Relaxed structures: InBN2

In InBN2, every B atom was replaced by Al, P or Ga. Each began in the structure of InBN2, and the atoms and the lattice relaxed within its symmetry.

InPN2 (P3m1), unstable to distortion according to a learned potential, relaxed in PBEsol (VASP):
{"group": "P3m1", "cell": {"a": 2.979, "c": 7.478}, "sites": [["In", "1c", "2/3", "1/3", 0.5373], ["N", "1a", 0, 0, 0.7374], ["N", "1c", "2/3", "1/3", 0.0311], ["P", "1a", 0, 0, 0.9442]]}

InPN2 (P3m1), held on the lattice of InBN2, relaxed in PBEsol (VASP):
{"group": "P3m1", "cell": {"a": 3.04, "c": 5.189}, "sites": [["In", "1c", "2/3", "1/3", 0.4799], ["N", "1a", 0, 0, 0.6986], ["N", "1c", "2/3", "1/3", 0.0625], ["P", "1a", 0, 0, 0.0089]]}
